Crystal record: SnZrGeSi3N8 (Pm)

This crystal was built from SnGe2Si3N8 (Pm; itself made from Si3N4 by substitution) by replacing 50% of the Ge by Zr in an ordered pattern.

How was it computed?
The geometry is from PBEsol (VASP, 520 eV cutoff) under symmetry constraints. Single-point runs followed with the hybrid HSE06@PBE (GPAW). Values from the machine-learned potential MACE-MPA-0 follow a separate relaxation.

Computing times, on virtual CPUs of a shared server
Method | k-points | One run
PBEsol (VASP) | 4×8×4 | not given
GLLB-SC (GPAW) | 4×8×4 | 9.1 min on 2 CPUs
r2SCAN (VASP) | 4×8×4 | not given
HSE06@PBE (GPAW) | 2×5×2 | 3.6 min on 4 CPUs
MACE-MPA-0 | n/a | under 1 s on 1 CPU
One run is the wall time to compute the 14-atom cell from scratch, at fixed geometry with those k-points, plus any analysis of its bands, orbitals and charges, which differs between methods.

Where are the atoms?
data_SnZrGeSi3N8
_symmetry_space_group_name_H-M 'Pm'
_symmetry_Int_Tables_number 6
_cell_length_a 7.879
_cell_length_b 3.101
_cell_length_c 7.943
_cell_angle_alpha 90
_cell_angle_beta 115.23
_cell_angle_gamma 90
loop_
_atom_site_label
_atom_site_fract_x
_atom_site_fract_y
_atom_site_fract_z
N1 0.3196 0 0.6744
N2 0.6347 0.5 0.3119
N3 0.0043 0 0.716
N4 0.3062 0.5 0.9828
N5 0.6298 0.5 0.6581
N6 0.3146 0 0.2989
N7 0.0466 0.5 0.3801
N8 0.7345 0 0.9878
Si1 0.2413 0 0.8501
Si2 0.3937 0.5 0.2309
Si3 0.1818 0 0.4326
Zr1 0.8456 0.5 0.5826
Ge1 0.5727 0 0.7411
Sn1 0.7745 0.5 0.1526

What does the calculation predict?
Property | Method and value
Band gap (eV) | PBEsol gives 1.83, HSE06@PBE gives 3.12
Formation energy (eV/atom) | PBEsol gives −0.732, MACE-MPA-0 gives −0.632
Volume per atom (Å³) | PBEsol gives 12.54, MACE-MPA-0 gives 12.79
Harmonic-mean electron mass (m_e) | PBEsol gives 0.384

In PBEsol the gap is nearly direct; the valence edge is mainly N p. Local-orbital LDA in the program CP2K disagrees on the formation energy, giving −0.969 eV/atom.

What is known of its stability?
At 0 K, MACE-MPA-0 finds it unstable against strain.